Relaxed structures: RhPt3

Films of RhPt3 with (111) faces were cut to different thicknesses. Each has the bulk's composition, and bare surfaces. The in-plane lattice was held at the bulk's, and all atoms relaxed.

RhPt3 (Pm-3m), relaxed in r2SCAN:
{"group": "Pm-3m", "cell": {"a": 3.906}, "sites": [["Pt", "3d", 0, 0, 0.5], ["Rh", "1b", 0.5, 0.5, 0.5]]}

The (111) surface of RhPt3 (Pm-3m), 4.5 Å film, relaxed in r2SCAN:
8
Lattice="5.5239 0 0 -2.7619 4.7838 0 0 0 15.2423" pbc="T T F"
Pt 1.383 0.799 6.442
Pt 4.141 0.799 6.442
Pt 2.762 3.187 6.442
Rh 0 3.189 6.626
Rh 0 0 8.616
Pt 2.762 0.003 8.8
Pt 1.383 2.391 8.8
Pt 4.141 2.391 8.8

The (111) surface of RhPt3 (Pm-3m), 4.5 Å film, relaxed in PBEsol:
8
Lattice="5.4926 0 0 -2.7463 4.7567 0 0 0 15.2423" pbc="T T F"
Pt 1.376 0.794 6.463
Pt 4.117 0.794 6.463
Pt 2.746 3.168 6.463
Rh 0 3.171 6.612
Rh 0 0 8.631
Pt 2.746 0.003 8.78
Pt 1.376 2.377 8.78
Pt 4.117 2.377 8.78

The (111) surface of RhPt3 (Pm-3m), 6.7 Å film, relaxed in r2SCAN:
12
Lattice="5.5239 0 0 -2.7619 4.7838 0 0 0 17.4847" pbc="T T F"
Pt 1.372 0.792 6.477
Pt 4.152 0.792 6.477
Pt 2.762 3.2 6.477
Rh 0 3.189 6.552
Rh 0 0 8.742
Pt 2.762 0 8.742
Pt -1.381 2.392 8.742
Pt 1.381 2.392 8.742
Rh 2.762 1.595 10.932
Pt 0 1.584 11.008
Pt -1.39 3.992 11.008
Pt 1.39 3.992 11.008

The (111) surface of RhPt3 (Pm-3m), 6.7 Å film, relaxed in PBEsol:
12
Lattice="5.4926 0 0 -2.7463 4.7567 0 0 0 17.4847" pbc="T T F"
Pt 1.365 0.788 6.493
Pt 4.127 0.788 6.493
Pt 2.746 3.18 6.493
Rh 0 3.171 6.563
Rh 0 0 8.742
Pt 2.746 0 8.742
Pt -1.373 2.378 8.742
Pt 1.373 2.378 8.742
Rh 2.746 1.586 10.922
Pt 0 1.577 10.992
Pt -1.381 3.968 10.992
Pt 1.381 3.968 10.992

The (111) surface of RhPt3 (Pm-3m), 9.0 Å film, relaxed in r2SCAN:
16
Lattice="5.5239 0 0 -2.7619 4.7838 0 0 0 19.727" pbc="T T F"
Pt 1.366 0.789 6.487
Pt 4.158 0.789 6.487
Rh 0 3.189 6.542
Pt 2.762 3.207 6.487
Pt -1.38 2.392 8.747
Pt 1.38 2.392 8.747
Pt 0 4.783 8.747
Rh 0 0 8.777
Rh 2.762 1.595 10.95
Pt 0 1.596 10.98
Pt -1.38 3.986 10.98
Pt 1.38 3.986 10.98
Pt 1.396 0.806 13.24
Pt 4.128 0.806 13.24
Rh 0 3.189 13.185
Pt 2.762 3.172 13.24

The (111) surface of RhPt3 (Pm-3m), 9.0 Å film, relaxed in PBEsol:
16
Lattice="5.4926 0 0 -2.7463 4.7567 0 0 0 19.727" pbc="T T F"
Pt 1.36 0.785 6.507
Pt 4.132 0.785 6.507
Pt 2.746 3.186 6.507
Rh 0 3.171 6.558
Rh 0 0 8.777
Pt -1.372 2.379 8.752
Pt 1.372 2.379 8.752
Pt 0 4.756 8.752
Rh 2.746 1.586 10.95
Pt 0 1.587 10.975
Pt -1.372 3.963 10.975
Pt 1.372 3.963 10.975
Pt 1.386 0.8 13.22
Pt 4.107 0.8 13.22
Rh 0 3.171 13.169
Pt 2.746 3.156 13.22
